Hexagonal Na6GeS from first principles

This crystal was derived from Na6CSe (P-6m2; itself made from Na3Sb by substitution) by replacing Se by S, then replacing C by Ge.

How was it computed?
Structure relaxed by PBEsol in the program GPAW. Relaxed separately: the machine-learned potential PET-OMat-S.

Computing times, on virtual CPUs of a shared server
Method | k-points | One run
PBEsol (GPAW) | 10×10×5 | 2.4 min on 2 CPUs
PET-OMat-S | n/a | under 1 s on 1 CPU
One run is the wall time to compute the 8-atom cell from scratch, at fixed geometry with those k-points, plus any analysis of its bands, orbitals and charges, which differs between methods.

A machine-learned potential finds that this structure, once disturbed, distorts and gains at least 32 meV per atom. The density of states is a broadened average over interpolated bands, and can be 20% or more from the value at the Fermi level itself. The formation energy's elemental references include the S8 molecule.

What does the calculation predict?
Method | Formation energy (eV/atom) | Volume per atom (Å³) | Density of states at E_F (states/eV per atom)
PBEsol | −0.340 | 25.22 | 0.27
PET-OMat-S | −0.353 | 25.99 | n/a

It has no band gap in PBEsol. Local-orbital optB88-vdW in the program CP2K has no result, as it failed a test of convergence.

What is known of its stability?
At 0 K, PET-OMat-S finds almost no stiffness against one strain.

Where are the atoms?
The crystal is hexagonal (P-6m2). Its primitive cell in extended XYZ format, in Å:
8
Lattice="5.0882 0 0 -2.5441 4.4065 0 0 0 8.9984" pbc="T T T"
Ge 0 2.938 0
Na 0 2.938 6.125
Na 2.544 1.469 1.504
Na 0 0 0
Na 0 0 4.499
Na 0 2.938 2.873
Na 2.544 1.469 7.494
S 2.544 1.469 4.499